Relaxed structures: Li3As

A uniaxial stress strained Li3As along [0001]. Positive strain is tensile. The atoms and the rest of the lattice relaxed, so that the only stress is the imposed one.

Li3As (P63/mmc), relaxed in PBEsol (GPAW):
{"group": "P6_3/mmc", "cell": {"a": 4.357, "c": 7.778}, "sites": [["As", "2c", "1/3", "2/3", 0.25], ["Li", "2b", 0, 0, 0.25], ["Li", "4f", "1/3", "2/3", 0.5846]]}

Li3As (P63/mmc), relaxed in PBEsol+D3(BJ) (VASP):
{"group": "P6_3/mmc", "cell": {"a": 4.232, "c": 7.527}, "sites": [["As", "2c", "1/3", "2/3", 0.25], ["Li", "2b", 0, 0, 0.25], ["Li", "4f", "1/3", "2/3", 0.5853]]}

Li3As (P63/mmc), relaxed in RPBE (SIESTA):
{"group": "P6_3/mmc", "cell": {"a": 4.444, "c": 7.936}, "sites": [["As", "2c", "1/3", "2/3", 0.25], ["Li", "2b", 0, 0, 0.25], ["Li", "4f", "1/3", "2/3", 0.5837]]}

Li3As (P63/mmc), +1% uniaxial strain along [0001], relaxed in PBEsol (GPAW):
{"group": "P6_3/mmc", "cell": {"a": 4.356, "c": 7.855}, "sites": [["As", "2c", "1/3", "2/3", 0.25], ["Li", "2b", 0, 0, 0.25], ["Li", "4f", "1/3", "2/3", 0.5848]]}

Li3As (P63/mmc), +1% uniaxial strain along [0001], relaxed in PBEsol+D3(BJ) (VASP):
{"group": "P6_3/mmc", "cell": {"a": 4.232, "c": 7.602}, "sites": [["As", "2c", "1/3", "2/3", 0.25], ["Li", "2b", 0, 0, 0.25], ["Li", "4f", "1/3", "2/3", 0.5853]]}

Li3As (P63/mmc), +1% uniaxial strain along [0001], relaxed in RPBE (SIESTA):
{"group": "P6_3/mmc", "cell": {"a": 4.444, "c": 8.015}, "sites": [["As", "2c", "1/3", "2/3", 0.25], ["Li", "2b", 0, 0, 0.25], ["Li", "4f", "1/3", "2/3", 0.584]]}

Li3As (P63/mmc), +2% uniaxial strain along [0001], relaxed in PBEsol (GPAW):
{"group": "P6_3/mmc", "cell": {"a": 4.354, "c": 7.933}, "sites": [["As", "2c", "1/3", "2/3", 0.25], ["Li", "2b", 0, 0, 0.25], ["Li", "4f", "1/3", "2/3", 0.585]]}

Li3As (P63/mmc), +2% uniaxial strain along [0001], relaxed in PBEsol+D3(BJ) (VASP):
{"group": "P6_3/mmc", "cell": {"a": 4.232, "c": 7.677}, "sites": [["As", "2c", "1/3", "2/3", 0.25], ["Li", "2b", 0, 0, 0.25], ["Li", "4f", "1/3", "2/3", 0.5855]]}

Li3As (P63/mmc), +2% uniaxial strain along [0001], relaxed in RPBE (SIESTA):
{"group": "P6_3/mmc", "cell": {"a": 4.443, "c": 8.094}, "sites": [["As", "2c", "1/3", "2/3", 0.25], ["Li", "2b", 0, 0, 0.25], ["Li", "4f", "1/3", "2/3", 0.5844]]}

Li3As (P63/mmc), +3% uniaxial strain along [0001], relaxed in PBEsol (GPAW):
{"group": "P6_3/mmc", "cell": {"a": 4.353, "c": 8.011}, "sites": [["As", "2c", "1/3", "2/3", 0.25], ["Li", "2b", 0, 0, 0.25], ["Li", "4f", "1/3", "2/3", 0.5854]]}

Li3As (P63/mmc), +3% uniaxial strain along [0001], relaxed in PBEsol+D3(BJ) (VASP):
{"group": "P6_3/mmc", "cell": {"a": 4.231, "c": 7.753}, "sites": [["As", "2c", "1/3", "2/3", 0.25], ["Li", "2b", 0, 0, 0.25], ["Li", "4f", "1/3", "2/3", 0.5857]]}

Li3As (P63/mmc), +3% uniaxial strain along [0001], relaxed in RPBE (SIESTA):
{"group": "P6_3/mmc", "cell": {"a": 4.441, "c": 8.174}, "sites": [["As", "2c", "1/3", "2/3", 0.25], ["Li", "2b", 0, 0, 0.25], ["Li", "4f", "1/3", "2/3", 0.5848]]}

Li3As (P63/mmc), +3% uniaxial strain along [0001], other dimensions held, relaxed in PBEsol (GPAW):
{"group": "P6_3/mmc", "cell": {"a": 4.357, "c": 8.011}, "sites": [["As", "2c", "1/3", "2/3", 0.25], ["Li", "2b", 0, 0, 0.25], ["Li", "4f", "1/3", "2/3", 0.5854]]}

Li3As (P63/mmc), +3% uniaxial strain along [0001], other dimensions held, relaxed in PBEsol+D3(BJ) (VASP):
{"group": "P6_3/mmc", "cell": {"a": 4.232, "c": 7.753}, "sites": [["As", "2c", "1/3", "2/3", 0.25], ["Li", "2b", 0, 0, 0.25], ["Li", "4f", "1/3", "2/3", 0.5857]]}

Li3As (P63/mmc), +3% uniaxial strain along [0001], other dimensions held, relaxed in RPBE (SIESTA):
{"group": "P6_3/mmc", "cell": {"a": 4.444, "c": 8.174}, "sites": [["As", "2c", "1/3", "2/3", 0.25], ["Li", "2b", 0, 0, 0.25], ["Li", "4f", "1/3", "2/3", 0.5848]]}
